Relaxed structures: CaMgY2

Films of CaMgY2 with (110) faces were cut to different thicknesses. Each has the bulk's composition, and bare surfaces. Indices refer to the conventional cell of the ordered crystal (P4/mmm). The in-plane lattice was held at the bulk's, and all atoms relaxed.

CaMgY2 (P4/mmm), relaxed in PBEsol:
{"group": "P4/mmm", "cell": {"a": 3.735, "c": 8.885}, "sites": [["Ca", "1a", 0, 0, 0], ["Mg", "1b", 0, 0, 0.5], ["Y", "2h", 0.5, 0.5, 0.2977]]}

CaMgY2 (P4/mmm), relaxed in r2SCAN+SOC:
{"group": "P4/mmm", "cell": {"a": 3.789, "c": 9.132}, "sites": [["Ca", "1a", 0, 0, 0], ["Mg", "1b", 0, 0, 0.5], ["Y", "2h", 0.5, 0.5, 0.2998]]}

The (110) surface of CaMgY2 (P4/mmm), 5.3 Å film, relaxed in r2SCAN:
8
Lattice="9.1287 0 0 0 5.3588 0 0 0 15.6413" pbc="T T F"
Mg 4.564 2.679 5.99
Ca 0 2.679 6.428
Y 2.853 0 6.863
Y 6.276 0 6.863
Y 2.853 2.679 8.778
Y 6.276 2.679 8.778
Ca 0 0 9.213
Mg 4.564 0 9.652

The (110) surface of CaMgY2 (P4/mmm), 5.3 Å film, relaxed in PBEsol:
8
Lattice="8.8848 0 0 0 5.2825 0 0 0 15.6413" pbc="T T F"
Mg 4.442 2.641 6.013
Ca 0 2.641 6.407
Y 2.746 0 6.894
Y 6.139 0 6.894
Y 2.746 2.641 8.747
Y 6.139 2.641 8.747
Ca 0 0 9.234
Mg 4.442 0 9.628

The (110) surface of CaMgY2 (P4/mmm), 5.3 Å film, relaxed in r2SCAN+SOC:
8
Lattice="9.1316 0 0 0 5.358 0 0 0 15.6413" pbc="T T F"
Mg 4.566 2.679 5.995
Ca 0 2.679 6.429
Y 2.851 0 6.86
Y 6.281 0 6.86
Y 2.851 2.679 8.781
Y 6.281 2.679 8.781
Ca 0 0 9.212
Mg 4.566 0 9.647

The (110) surface of CaMgY2 (P4/mmm), 7.9 Å film, relaxed in r2SCAN:
12
Lattice="9.1287 0 0 0 5.3588 0 0 0 18.2826" pbc="T T F"
Ca 0 2.679 6.363
Mg 4.564 2.679 6.416
Y 2.708 0 6.651
Y 6.421 0 6.651
Ca 0 0 9.141
Mg 4.564 0 9.141
Y 2.707 2.679 9.141
Y 6.422 2.679 9.141
Y 2.708 0 11.631
Y 6.421 0 11.631
Ca 0 2.679 11.919
Mg 4.564 2.679 11.867

The (110) surface of CaMgY2 (P4/mmm), 7.9 Å film, relaxed in PBEsol:
12
Lattice="8.8848 0 0 0 5.2825 0 0 0 18.2826" pbc="T T F"
Ca 0 2.641 6.37
Mg 4.442 2.641 6.471
Y 2.602 0 6.702
Y 6.283 0 6.702
Ca 0 0 9.141
Mg 4.442 0 9.141
Y 2.566 2.641 9.141
Y 6.318 2.641 9.141
Y 2.602 0 11.58
Y 6.283 0 11.58
Mg 4.442 2.641 11.811
Ca 0 2.641 11.912

The (110) surface of CaMgY2 (P4/mmm), 7.9 Å film, relaxed in r2SCAN+SOC:
12
Lattice="9.1316 0 0 0 5.358 0 0 0 18.2826" pbc="T T F"
Ca 0 2.679 6.364
Mg 4.566 2.679 6.417
Y 2.707 0 6.652
Y 6.424 0 6.652
Ca 0 0 9.141
Mg 4.566 0 9.141
Y 2.706 2.679 9.141
Y 6.426 2.679 9.141
Y 2.707 0 11.63
Y 6.424 0 11.63
Ca 0 2.679 11.919
Mg 4.566 2.679 11.865

The (110) surface of CaMgY2 (P4/mmm), 10.6 Å film, relaxed in r2SCAN:
16
Lattice="9.1287 0 0 0 5.3588 0 0 0 20.9239" pbc="T T F"
Ca 0 2.679 6.357
Mg 4.564 2.679 6.35
Y 2.763 0 6.608
Y 6.366 0 6.608
Ca 0 0 9.072
Y 2.716 2.679 9.058
Y 6.413 2.679 9.058
Mg 4.564 0 9.244
Mg 4.564 2.679 11.679
Y 2.716 0 11.865
Y 6.413 0 11.865
Ca 0 2.679 11.852
Y 2.763 2.679 14.316
Y 6.366 2.679 14.316
Ca 0 0 14.567
Mg 4.564 0 14.573

The (110) surface of CaMgY2 (P4/mmm), 10.6 Å film, relaxed in PBEsol:
16
Lattice="8.8848 0 0 0 5.2825 0 0 0 20.9239" pbc="T T F"
Ca 0 2.641 6.393
Mg 4.442 2.641 6.388
Y 2.665 0 6.679
Y 6.22 0 6.679
Ca 0 0 9.104
Y 2.613 2.641 9.063
Y 6.272 2.641 9.063
Mg 4.442 0 9.274
Mg 4.442 2.641 11.65
Ca 0 2.641 11.82
Y 2.613 0 11.861
Y 6.272 0 11.861
Y 2.665 2.641 14.245
Y 6.22 2.641 14.245
Ca 0 0 14.531
Mg 4.442 0 14.536

The (110) surface of CaMgY2 (P4/mmm), 10.6 Å film, relaxed in r2SCAN+SOC:
16
Lattice="9.1316 0 0 0 5.358 0 0 0 20.9239" pbc="T T F"
Mg 4.566 2.679 6.35
Ca 0 2.679 6.357
Y 2.764 0 6.609
Y 6.368 0 6.609
Ca 0 0 9.072
Y 2.715 2.679 9.059
Y 6.416 2.679 9.059
Mg 4.566 0 9.245
Mg 4.566 2.679 11.678
Y 2.715 0 11.865
Y 6.416 0 11.865
Ca 0 2.679 11.852
Y 2.764 2.679 14.315
Y 6.368 2.679 14.315
Ca 0 0 14.567
Mg 4.566 0 14.574
